Magnetic moments of Cr2As2O7 (C2/m)

The starting structure is that of Ni2P2O7 (C2/m), with Ni replaced by Cr, and P replaced by As.

VASP relaxed the atoms and the lattice in PBE+U, with PBE PAW potentials (O, Cr_pv, As), a 520 eV cutoff, Gaussian smearing of 0.05 eV, U = 3.7 eV on Cr d and 4×4×3 k-points along the computed cell's own vectors. r2SCAN was run once at that geometry, with no U, from the same starting spins. Its potential for Cr has the 3p shell in the core. The spins are collinear and spin–orbit coupling is left out, so no moment has an orbital part. An atom's moment is the part within a sphere round it, so the atoms' moments needn't add up to the cell's. In a test, such moments on V to Ni lay typically 0.2 to 0.4 μB from measured ordered moments. In a test, a search of spin orders like the one below ended with antiparallel spins for three in four known antiferromagnets, and with parallel ones for seven in eight ferromagnets.

Computing times, on virtual CPUs of a shared server
Method | k-points | Work | Runs | Total CPU time
PBE+U (VASP) | 4×4×3 | 1 cell of 22 atoms, relaxed | 8 | 1.9 h
r2SCAN (VASP) | 4×4×3 | 1 cell of 22 atoms, fixed geometry | 1 | 45 min
A total includes any relaxation, mostly from another method's geometry, and further runs for band edges, spin states, other properties or references, whose cells and meshes can differ.

A machine-learned potential finds that the relaxed structure, once disturbed, distorts and gains about 14 meV per atom or more. The PBE+U formation energy is against the pure elements, each relaxed by the same method but with no U on Cr. It includes the fitted corrections of Wang et al. (2021) that the Materials Project uses: −0.687 eV for each O and −1.999 eV for each Cr. In a test on known compounds, such values lay typically 0.05 eV per atom from measured enthalpies, and over 0.18 in one case of ten. It doesn't show whether the crystal is stable against other compounds.

The crystal is monoclinic (C2/m). Its 22-atom cell in extended XYZ format, in Å:
22
Lattice="3.6579 -4.3728 -0.1801 3.6579 4.3728 -0.1801 -2.7186 0 9.5387" pbc="T T T"
O 0 0 0
O 3.404 0 3.453
O 2.553 0 0.956
O 0.594 -1.413 3.342
O 5.363 -1.413 1.067
O 5.363 1.413 1.067
O 0.594 1.413 3.342
O -1.359 0 4.769
O 2.045 0 8.223
O 1.193 0 5.725
O -0.765 -1.413 8.112
O 4.003 -1.413 5.836
O 4.003 1.413 5.836
O -0.765 1.413 8.112
Cr 2.978 1.65 2.205
Cr 2.978 -1.65 2.205
Cr 1.619 1.65 6.974
Cr 1.619 -1.65 6.974
As 5.644 0 0.167
As 0.313 0 4.242
As 4.285 0 4.937
As -1.047 0 9.011

Spin moments in μB, in the same order of atoms:
PBE+U: 0.00 −0.02 −0.02 0.00 0.00 0.00 0.00 0.00 0.02 0.02 0.00 0.00 0.00 0.00 3.75 3.75 −3.75 −3.75 0.01 0.01 −0.01 −0.01
r2SCAN: 0.00 −0.02 −0.02 0.00 0.00 0.00 0.00 0.00 0.02 0.02 0.00 0.00 0.00 0.00 3.71 3.71 −3.71 −3.71 0.01 0.01 −0.01 −0.01

Property | Method and value
Net spin moment of the 22-atom cell | PBE+U gives 0.00 μB, r2SCAN gives 0.00 μB
Formation energy | PBE+U gives −1.818 eV/atom
Volume | PBE+U gives 13.68 Å³ per atom

In PBE+U the state given has antiparallel spins that cancel, and a gap at the computed k-points. Its spins started with sizes of 4 μB on Cr. The cell was doubled to hold this order. The crystal was first relaxed from a start with parallel spins, and two other patterns of signs were then tried at that geometry. The lower lay 3 meV per atom of Cr below the first state, so it was relaxed in its turn and is the one given. The first had parallel spins, with a net moment of 16.00 μB for this cell. So small a difference leaves the true order open. The relaxation kept the symmetry of the atoms and their starting spins. Any distortions of under 0.02 Å were then averaged out.